Trigonal Ba2CaSi6 from first principles

Ba2CaSi6 was derived from Ba2SrSi6 (P-3m1; itself made from BaSi2 by substitution) by replacing Sr by Ca.

How was it computed?
Structure relaxed by PBEsol in the program VASP. Relaxed separately: the machine-learned potential PET-OMat-S.

Computing times, on virtual CPUs of a shared server
Method | k-points | One run
PBEsol (VASP) | 9×9×2 | not given
r2SCAN (Quantum ESPRESSO) | 9×9×2 | 6 min on 2 CPUs
PET-OMat-S | n/a | under 1 s on 1 CPU
One run is the wall time to compute the 9-atom cell from scratch, at fixed geometry with those k-points, plus any analysis of its bands, orbitals and charges, which differs between methods.

The density of states is a broadened average over interpolated bands, and can be 20% or more from the value at the Fermi level itself.

What does the calculation predict?
Formation energy (eV/atom): PBEsol gives −0.399, PET-OMat-S gives −0.334
Volume per atom (Å³): PBEsol gives 23.27, PET-OMat-S gives 24.23
Bulk modulus (GPa): PET-OMat-S gives 53
Density of states at E_F (states/eV per atom): PBEsol gives 0.30

It has no band gap in PBEsol, and the states at the Fermi level are mainly Si p and Ba d.

What is known of its stability?
At 0 K, PET-OMat-S finds no imaginary vibration in a supercell of 36 atoms.

Where are the atoms?
The crystal is trigonal (P-3m1). Its primitive cell in extended XYZ format, in Å:
9
Lattice="1.9982 0 3.461 -3.9964 0 0 0 -15.1437 0" pbc="T T T"
Si 0 -0.332 2.307
Si -1.998 -14.812 1.154
Si 0 -5.622 2.307
Si -1.998 -4.946 1.154
Si 0 -10.198 2.307
Si -1.998 -9.522 1.154
Ca 0 -7.572 0
Ba 0 -12.49 0
Ba 0 -2.654 0